Relaxed structures from a DFT study of Se on O's site in ZrO2 (P42/nmc)

They can include metastable forms and reference structures, such as a clean host or a free molecule. Learned potentials proposed many of the starting structures, and made any amorphous part.

A periodic cell (O39SeZr20, charge -3, net moment 1 μB), relaxed in DD-RSH-CAM:
60
Lattice="3.6008 7.2017 -5.2272 3.6008 7.2017 5.2272 7.2017 -3.6008 -5.2272" pbc="T T T"
O 9.72 2.62 -8.088
O 7.963 4.359 -7.62
Zr 9.753 4.439 -6.557
Zr 6.237 4.435 -6.507
Zr 10.046 7.898 -6.481
O 6.538 6.246 -5.702
O 6.263 2.606 -5.546
O 10.014 2.668 -5.52
O 13.539 9.888 -5.487
O 9.934 6.106 -5.388
O 8.085 4.425 -5.016
O 8.186 7.987 -5.018
O 8.221 0.9 -4.888
O 4.543 4.456 -4.896
O 11.731 8.033 -4.886
Zr 8.068 9.795 -4.086
Zr 4.502 2.589 -3.95
Zr 8.021 6.219 -3.961
Zr 8.055 2.705 -3.898
Zr 11.67 6.194 -3.899
Zr 11.543 9.867 -3.94
Zr 4.321 6.084 -3.761
Zr 8.023 -0.446 -3.304
O 9.93 3.014 -3.02
O 6.246 3.068 -3.011
O 6.224 6.221 -3.016
O 2.701 2.739 -2.936
O 9.868 6.3 -2.92
O 9.774 9.847 -2.913
O 6.102 -1.076 -2.788
O 6.424 10.112 -2.836
O 4.679 1.081 -2.425
O 8.075 4.606 -2.351
O 7.982 8.041 -2.433
O 11.586 8.045 -2.278
O 8.183 1.525 -2.197
O 4.399 4.657 -2.193
O 4.417 7.975 -2.16
O 8.106 12.035 -2.203
Zr 2.892 0.879 -1.487
Zr 9.888 4.433 -1.415
Zr 9.726 8.011 -1.386
Zr 6.268 4.428 -1.326
Zr 2.555 4.488 -1.289
Zr 6.217 8.077 -1.279
Zr 6.25 11.611 -1.219
O 3.179 2.766 -0.49
O 6.416 6.279 -0.404
O 9.607 6.279 -0.402
O 6.322 2.618 -0.304
O 6.438 9.838 -0.223
O 8.031 4.395 0.238
O 8.096 8.068 0.221
O 4.703 8.067 0.33
Se 1.083 1.156 0.372
O 4.77 4.509 0.438
Zr 8.108 6.212 1.141
Zr 4.523 6.298 1.343
O 6.404 6.509 2.201
O 4.557 8.156 2.846

A periodic cell (O39SeZr20, charge -4), relaxed in DD-RSH-CAM:
60
Lattice="3.6008 7.2017 -5.2272 3.6008 7.2017 5.2272 7.2017 -3.6008 -5.2272" pbc="T T T"
O 9.7 2.624 -8.09
O 7.955 4.394 -7.621
Zr 9.746 4.436 -6.566
Zr 6.224 4.423 -6.495
O 6.531 6.241 -5.715
O 6.222 2.597 -5.538
O 10.036 2.661 -5.512
O 13.582 9.885 -5.475
O 9.968 6.097 -5.414
O 8.178 0.911 -4.99
O 8.079 4.4 -5.012
O 8.168 7.965 -5.021
O 4.584 4.463 -4.879
O 11.718 8.031 -4.902
Zr 8.077 9.76 -4.084
Zr 4.504 2.583 -3.975
Zr 8.036 6.193 -3.956
Zr 11.689 6.201 -3.918
Zr 11.529 9.837 -3.947
Zr 8.032 2.66 -3.848
Zr 4.321 6.101 -3.758
Zr 8.069 -0.352 -3.343
O 9.932 3.015 -2.998
O 6.211 3.113 -2.994
O 6.241 6.243 -3.043
O 2.708 2.787 -2.937
O 9.885 6.279 -2.932
O 9.776 9.863 -2.895
O 6.14 -1.079 -2.809
O 6.448 9.994 -2.811
O 4.651 1.094 -2.436
O 8.027 8.011 -2.427
O 8.076 4.615 -2.336
O 11.58 8.054 -2.324
O 4.403 4.717 -2.161
O 8.106 12.045 -2.21
O 8.128 1.627 -2.074
O 4.415 7.906 -2.13
Zr 2.881 0.868 -1.472
Zr 9.894 4.419 -1.402
Zr 9.755 7.998 -1.369
Zr 6.437 0.701 -1.321
Zr 6.265 4.419 -1.306
Zr 2.551 4.494 -1.311
Zr 6.234 8.087 -1.295
Zr 6.226 11.627 -1.291
O 3.175 2.776 -0.485
O 6.43 6.267 -0.42
O 9.59 6.272 -0.405
O 6.287 2.61 -0.279
O 6.406 9.86 -0.229
O 8.04 4.374 0.245
O 8.067 8.058 0.216
O 4.743 8.062 0.348
Se 1.067 1.185 0.399
O 4.781 4.495 0.462
Zr 8.117 6.198 1.16
Zr 4.518 6.288 1.333
O 6.399 6.518 2.189
O 4.569 8.169 2.861

A periodic cell (O39SeZr20, charge -2), relaxed in DD-RSH-CAM:
60
Lattice="3.6008 7.2017 -5.2272 3.6008 7.2017 5.2272 7.2017 -3.6008 -5.2272" pbc="T T T"
O 9.949 2.49 -8.169
O 8.3 4.541 -7.65
Zr 6.494 4.547 -6.633
Zr 10.061 4.421 -6.516
O 10.208 2.604 -5.634
O 9.984 6.239 -5.639
O 6.281 2.763 -5.473
O 6.336 6.26 -5.446
O 8.293 4.438 -5.127
O 8.143 1.001 -4.954
O 4.145 4.437 -4.898
O 8.135 8.007 -4.944
O 11.482 8.115 -4.838
Zr 7.967 6.13 -3.972
Zr 11.693 6.303 -3.967
Zr 8.227 9.79 -3.978
Zr 11.804 9.947 -3.993
Zr 7.902 2.855 -3.892
Zr 4.591 2.771 -3.787
Zr 8.321 -0.549 -3.667
Zr 4.795 5.873 -3.722
O 9.855 2.863 -3.059
O 9.829 6.115 -3.061
O 6.346 -0.58 -3.034
O 2.68 2.754 -2.866
O 9.973 10.054 -2.858
O 6.307 2.448 -2.792
O 6.533 10.214 -2.845
O 6.391 6.469 -2.649
O 7.953 4.448 -2.394
O 4.471 0.958 -2.297
O 11.592 8.004 -2.283
O 8.127 8.305 -2.334
O 8.168 0.933 -2.243
O 4.547 4.402 -2.179
O 4.615 8.44 -2.183
O 8.197 12.075 -2.13
Zr 9.822 4.515 -1.597
Zr 2.591 4.47 -1.352
Zr 2.735 0.909 -1.345
Zr 6.312 0.864 -1.28
Zr 9.832 8.19 -1.28
Zr 6.392 11.748 -1.26
Zr 6.345 8.157 -1.185
Zr 6.308 4.559 -1.074
O 9.433 2.725 -0.51
O 9.492 6.383 -0.539
O 6.24 2.681 -0.254
O 6.06 9.958 -0.294
O 2.825 2.733 -0.232
O 6.29 6.389 -0.155
O 7.918 4.555 0.312
O 4.51 8.089 0.321
O 8.031 8.243 0.308
Se 0.588 0.879 0.412
O 4.732 4.489 0.473
Zr 8.186 6.379 1.259
Zr 4.551 6.309 1.366
O 6.439 6.322 2.398
O 4.559 8.079 2.834

A periodic cell (O39SeZr20, charge +5, atomic moments summing to 0.8 μB), relaxed in r2SCAN:
60
Lattice="3.6008 7.2017 -5.2272 3.6008 7.2017 5.2272 7.2017 -3.6008 -5.2272" pbc="T T T"
O 9.827 2.631 -7.877
O 8.097 4.528 -7.615
Zr 6.329 4.442 -6.48
Zr 9.868 4.607 -6.484
O 6.279 6.453 -5.551
O 6.311 2.605 -5.361
O 9.875 2.777 -5.36
O 9.741 6.494 -5.292
O 13.812 10.099 -5.281
O 8.243 0.85 -4.995
O 4.556 4.466 -4.993
O 8.023 4.486 -4.989
O 11.892 8.201 -4.982
Se 6.246 7.947 -4.329
Zr 4.562 2.616 -4.003
Zr 11.692 6.39 -3.96
Zr 8.111 2.674 -3.895
Zr 7.882 -0.757 -3.766
Zr 11.686 9.935 -3.846
Zr 8.298 10.034 -3.793
Zr 4.405 6.056 -3.669
Zr 8.209 6.106 -3.711
O 6.285 9.625 -3.247
O 2.682 2.63 -2.925
O 6.32 2.723 -2.756
O 6.202 -0.909 -2.673
O 9.863 2.59 -2.723
O 6.309 6.059 -2.744
O 9.963 6.254 -2.697
O 9.993 9.924 -2.662
O 4.594 0.878 -2.624
O 4.403 8.071 -2.459
O 8.168 8.076 -2.496
O 4.417 4.417 -2.365
O 8.17 4.458 -2.378
O 11.675 8.03 -2.382
O 8.095 11.602 -2.369
O 8.095 0.798 -2.342
Zr 2.705 0.818 -1.861
Zr 6.273 0.959 -1.353
Zr 6.269 4.448 -1.271
Zr 9.931 4.514 -1.334
Zr 2.618 4.64 -1.287
Zr 9.879 8.042 -1.303
Zr 6.262 8.071 -1.236
Zr 6.376 11.879 -1.166
O 6.337 9.92 -0.402
O 4.007 1.511 -0.19
O 1.491 1.637 -0.217
O 6.164 6.251 -0.212
O 6.281 2.621 -0.054
O 9.911 6.239 -0.068
O 8.028 8.016 0.101
O 4.465 8.193 0.132
O 4.304 4.412 0.194
O 8.044 4.439 0.177
Zr 4.391 6.319 1.226
Zr 8.083 6.214 1.253
O 6.265 6.239 2.304
O 4.395 7.982 2.647

A periodic cell (O39SeZr20, charge +3, atomic moments summing to 0.8 μB), relaxed in r2SCAN:
60
Lattice="3.6008 7.2017 -5.2272 3.6008 7.2017 5.2272 7.2017 -3.6008 -5.2272" pbc="T T T"
O 9.955 2.656 -8.066
O 8.216 4.623 -7.732
Zr 6.412 4.528 -6.637
Zr 9.972 4.479 -6.511
O 6.499 2.744 -5.612
O 10.107 6.347 -5.648
O 9.889 2.645 -5.529
O 13.562 9.944 -5.45
O 6.244 6.236 -5.384
O 8.085 0.881 -5.057
O 8.212 4.595 -5.121
O 8.137 8.01 -5.104
O 4.532 4.281 -5.01
O 11.729 8.219 -5.042
Zr 8.074 2.8 -4.054
Zr 11.645 6.409 -4.068
Zr 8.177 9.784 -3.999
Zr 7.991 6.29 -3.917
Zr 11.778 9.935 -3.919
Zr 4.38 2.549 -3.827
Zr 4.561 5.846 -3.804
Zr 8.379 -0.509 -3.606
O 6.408 -0.619 -3.057
O 6.284 2.557 -3.002
O 9.939 3.047 -2.982
O 9.873 6.05 -3.029
O 9.925 10.001 -2.923
O 2.566 2.476 -2.762
O 6.209 6.334 -2.756
O 6.552 10.041 -2.656
O 7.802 4.476 -2.574
O 4.573 0.869 -2.462
O 8.117 8.055 -2.499
O 11.655 8.052 -2.453
O 8.31 1.129 -2.366
O 4.416 4.312 -2.349
O 4.552 8.376 -2.344
O 8.166 11.964 -2.314
Zr 9.502 4.52 -1.511
Zr 6.401 0.941 -1.426
Zr 2.939 0.815 -1.326
Zr 2.564 4.415 -1.264
Zr 6.315 8.106 -1.263
Zr 9.875 8.152 -1.35
Zr 6.19 4.491 -1.217
Zr 6.47 11.686 -1.202
O 9.518 6.346 -0.499
O 6.19 2.673 -0.304
O 6.279 6.284 -0.215
O 6.2 9.918 -0.156
O 2.676 2.612 -0.067
O 8.012 4.434 0.11
O 8.049 8.18 0.14
O 4.453 4.447 0.252
O 4.5 8.073 0.341
Se 0.594 0.934 0.425
Zr 8.182 6.326 1.21
Zr 4.511 6.214 1.275
O 6.307 6.483 2.365
O 4.428 8.133 3.865
